Computed properties of Co3Ni2Ag (P-6m2)

The starting structure is that of Co (P6_3/mmc), with 1/6 of the Co replaced by Ag and 1/3 of the Co replaced by Ni in one ordered arrangement.

Method
The geometry is from PBEsol (420 eV cutoff) under symmetry constraints. Single-point runs followed with the hybrid HSE06. Values from the machine-learned potential PET-OMat-S and r2SCAN follow a separate relaxation.

Computing times, on virtual CPUs of a shared AMD EPYC server
Method | k-points | One run
PBEsol | 16×16×3 | 69 s on 1 CPU
r2SCAN | 16×16×3 | 70 s on 1 CPU
HSE06 | 15×15×3 | 74 s on 12 CPUs
HISS | 15×15×3 | 86 s on 12 CPUs
PET-OMat-S | n/a | under 1 s on 1 CPU
PBEsol+DMFT (w2dynamics) | 16×16×4 | not given
One run is the wall time to compute the 6-atom cell from scratch, at fixed geometry with those k-points, plus any analysis of its bands, orbitals and charges, which differs between methods. DMFT's k-points and times are for primitive cells, which can have fewer atoms, and one run covers its bands and all the iterations of its loop.

HSE06 tends to make a metal's bands too wide and its moments too large, so a GGA is often nearer to measurement. The density of states is a broadened average over interpolated bands, and can be 20% or more from the value at the Fermi level itself. The spins were started parallel, and another order may lie lower.

Structure
data_Co3Ni2Ag
_symmetry_space_group_name_H-M 'P-6m2'
_symmetry_Int_Tables_number 187
_cell_length_a 2.548
_cell_length_b 2.548
_cell_length_c 12.317
_cell_angle_alpha 90
_cell_angle_beta 90
_cell_angle_gamma 120
loop_
_atom_site_label
_atom_site_fract_x
_atom_site_fract_y
_atom_site_fract_z
Co1 0.6667 0.3333 0.1576
Co2 0 0 0
Ni1 0 0 0.3134
Ag1 0.6667 0.3333 0.5

Stability
At 0 K, PBEsol finds no imaginary vibration at the zone centre. In PBEsol it is unstable against its elements.

Properties
Property | PBEsol | HSE06 | PET-OMat-S | r2SCAN
Formation energy (eV/atom) | 0.151 | n/a | 0.138 | 0.151
Spin moment per atom (μB) | 1.05 | 1.22 | n/a | 1.13
Volume per atom (Å³) | 11.54 | n/a | 12.04 | 11.81
Bulk modulus (GPa) | 200 | n/a | 167 | 184
Density of states at E_F (states/eV per atom) | 1.06 | 0.42 | n/a | 0.80
Shear modulus (GPa) | 78 | n/a | 66 | 66

It has no band gap in PBEsol, and the states at the Fermi level are mainly Co d and Ni d. It has none in HSE06 or HISS either. Dynamical mean-field theory (PBEsol+DMFT in w2dynamics; U = 7.3 eV and J = 0.88 eV on Co d; U = 8.5 eV and J = 0.93 eV on Ni d) describes the paramagnet at 600 K. Such results depend on U and J. The paramagnet is a Fermi liquid. It has a mass enhancement of 2.3 and unscreened d moments of up to 0.8 μB.